Relaxed structures: Cu2ZnGeSe4

In Cu2ZnGeSe4, one Ge atom in 4 was replaced by Mn or Au. All runs used one cell of 32 atoms, in which the atoms and the lattice relaxed.

Cu2ZnGeSe4 (I-42m), relaxed in r2SCANh (our DFT code):
{"group": "I-42m", "cell": {"a": 5.567, "c": 11.204}, "sites": [["Cu", "4d", 0, 0.5, 0.25], ["Ge", "2b", 0, 0, 0.5], ["Se", "8i", 0.2436, 0.2436, 0.3721], ["Zn", "2a", 0, 0, 0]]}

Mn substituting for Ge in Cu2ZnGeSe4 (I-42m), 1 in 4, spin-polarized, relaxed in r2SCAN (our DFT code):
{"group": "I-4m2", "cell": {"a": 7.895, "c": 22.374}, "sites": [["Cu", "16j", 0.2459, 0.2505, 0.1244], ["Ge", "2a", 0, 0, 0], ["Ge", "2c", 0, 0.5, 0.25], ["Ge", "2d", 0, 0.5, 0.75], ["Mn", "2b", 0, 0, 0.5], ["Se", "8i", 0, 0.2466, 0.9362], ["Se", "8i", 0, 0.2486, 0.4345], ["Se", "8i", 0, 0.2515, 0.187], ["Se", "8i", 0, 0.2573, 0.6838], ["Zn", "4e", 0, 0, 0.2531], ["Zn", "4f", 0, 0.5, 0.0047]]}

Mn substituting for Ge in Cu2ZnGeSe4 (I-42m), 1 in 4, spin-polarized, relaxed in PBEsol (our DFT code):
{"group": "I-4m2", "cell": {"a": 7.873, "c": 21.935}, "sites": [["Cu", "16j", 0.2472, 0.2519, 0.376], ["Ge", "2a", 0, 0, 0], ["Ge", "2c", 0, 0.5, 0.25], ["Ge", "2d", 0, 0.5, 0.75], ["Mn", "2b", 0, 0, 0.5], ["Se", "8i", 0, 0.2441, 0.4366], ["Se", "8i", 0, 0.2477, 0.9348], ["Se", "8i", 0, 0.2525, 0.1846], ["Se", "8i", 0, 0.2535, 0.6834], ["Zn", "4e", 0, 0, 0.251], ["Zn", "4f", 0, 0.5, 0.0029]]}

Mn substituting for Ge in Cu2ZnGeSe4 (I-42m), 1 in 4, spin-polarized, relaxed in GAM (VASP):
{"group": "I-4m2", "cell": {"a": 8.133, "c": 23.309}, "sites": [["Cu", "16j", 0.2454, 0.2522, 0.1238], ["Ge", "2a", 0, 0, 0], ["Ge", "2c", 0, 0.5, 0.25], ["Ge", "2d", 0, 0.5, 0.75], ["Mn", "2b", 0, 0, 0.5], ["Se", "8i", 0, 0.2427, 0.9377], ["Se", "8i", 0, 0.248, 0.435], ["Se", "8i", 0, 0.2552, 0.1887], ["Se", "8i", 0, 0.261, 0.6855], ["Zn", "4e", 0, 0, 0.253], ["Zn", "4f", 0, 0.5, 0.0065]]}

Mn substituting for Ge in Cu2ZnGeSe4 (I-42m), 1 in 4, spin-polarized, relaxed in r2SCAN+rVV10 (our DFT code):
{"group": "I-4m2", "cell": {"a": 7.86, "c": 22.255}, "sites": [["Cu", "16j", 0.2458, 0.2504, 0.1244], ["Ge", "2a", 0, 0, 0], ["Ge", "2c", 0, 0.5, 0.25], ["Ge", "2d", 0, 0.5, 0.75], ["Mn", "2b", 0, 0, 0.5], ["Se", "8i", 0, 0.2469, 0.9361], ["Se", "8i", 0, 0.2484, 0.4345], ["Se", "8i", 0, 0.2511, 0.187], ["Se", "8i", 0, 0.257, 0.6836], ["Zn", "4e", 0, 0, 0.2533], ["Zn", "4f", 0, 0.5, 0.0045]]}

Mn substituting for Ge in Cu2ZnGeSe4 (I-42m), 1 in 4, spin-polarized, relaxed in r2SCANh (our DFT code):
{"group": "I-4m2", "cell": {"a": 7.859, "c": 22.603}, "sites": [["Cu", "16j", 0.2446, 0.2493, 0.1244], ["Ge", "2a", 0, 0, 0], ["Ge", "2c", 0, 0.5, 0.25], ["Ge", "2d", 0, 0.5, 0.75], ["Mn", "2b", 0, 0, 0.5], ["Se", "8i", 0, 0.246, 0.9371], ["Se", "8i", 0, 0.2495, 0.4338], ["Se", "8i", 0, 0.2519, 0.1885], ["Se", "8i", 0, 0.2598, 0.6844], ["Zn", "4e", 0, 0, 0.2541], ["Zn", "4f", 0, 0.5, 0.0055]]}

Au substituting for Ge in Cu2ZnGeSe4 (I-42m), 1 in 4, relaxed in r2SCAN (our DFT code):
{"group": "I-4m2", "cell": {"a": 7.937, "c": 22.221}, "sites": [["Au", "2b", 0, 0, 0.5], ["Cu", "16j", 0.2447, 0.2519, 0.1245], ["Ge", "2a", 0, 0, 0], ["Ge", "2c", 0, 0.5, 0.25], ["Ge", "2d", 0, 0.5, 0.75], ["Se", "8i", 0, 0.2455, 0.9358], ["Se", "8i", 0, 0.2505, 0.1873], ["Se", "8i", 0, 0.2565, 0.4332], ["Se", "8i", 0, 0.2576, 0.6831], ["Zn", "4e", 0, 0, 0.2542], ["Zn", "4f", 0, 0.5, 0.0032]]}

Au substituting for Ge in Cu2ZnGeSe4 (I-42m), 1 in 4, relaxed in PBEsol (our DFT code):
{"group": "I-4m2", "cell": {"a": 7.896, "c": 22.011}, "sites": [["Au", "2b", 0, 0, 0.5], ["Cu", "16j", 0.2453, 0.2513, 0.1247], ["Ge", "2a", 0, 0, 0], ["Ge", "2c", 0, 0.5, 0.25], ["Ge", "2d", 0, 0.5, 0.75], ["Se", "8i", 0, 0.2477, 0.935], ["Se", "8i", 0, 0.249, 0.1863], ["Se", "8i", 0, 0.2556, 0.4329], ["Se", "8i", 0, 0.2556, 0.6822], ["Zn", "4e", 0, 0, 0.2538], ["Zn", "4f", 0, 0.5, 0.0032]]}

Au substituting for Ge in Cu2ZnGeSe4 (I-42m), 1 in 4, relaxed in GAM (VASP):
{"group": "I-4m2", "cell": {"a": 8.195, "c": 23.036}, "sites": [["Au", "2b", 0, 0, 0.5], ["Cu", "16j", 0.2446, 0.254, 0.1238], ["Ge", "2a", 0, 0, 0], ["Ge", "2c", 0, 0.5, 0.25], ["Ge", "2d", 0, 0.5, 0.75], ["Se", "8i", 0, 0.2414, 0.9372], ["Se", "8i", 0, 0.2552, 0.1884], ["Se", "8i", 0, 0.2553, 0.434], ["Se", "8i", 0, 0.2608, 0.6849], ["Zn", "4e", 0, 0, 0.2534], ["Zn", "4f", 0, 0.5, 0.0047]]}

Au substituting for Ge in Cu2ZnGeSe4 (I-42m), 1 in 4, relaxed in r2SCAN+rVV10 (our DFT code):
{"group": "I-4m2", "cell": {"a": 7.901, "c": 22.096}, "sites": [["Au", "2b", 0, 0, 0.5], ["Cu", "16j", 0.2447, 0.2516, 0.1246], ["Ge", "2a", 0, 0, 0], ["Ge", "2c", 0, 0.5, 0.25], ["Ge", "2d", 0, 0.5, 0.75], ["Se", "8i", 0, 0.2459, 0.9357], ["Se", "8i", 0, 0.25, 0.1873], ["Se", "8i", 0, 0.2566, 0.4331], ["Se", "8i", 0, 0.2574, 0.6829], ["Zn", "4e", 0, 0, 0.2544], ["Zn", "4f", 0, 0.5, 0.003]]}
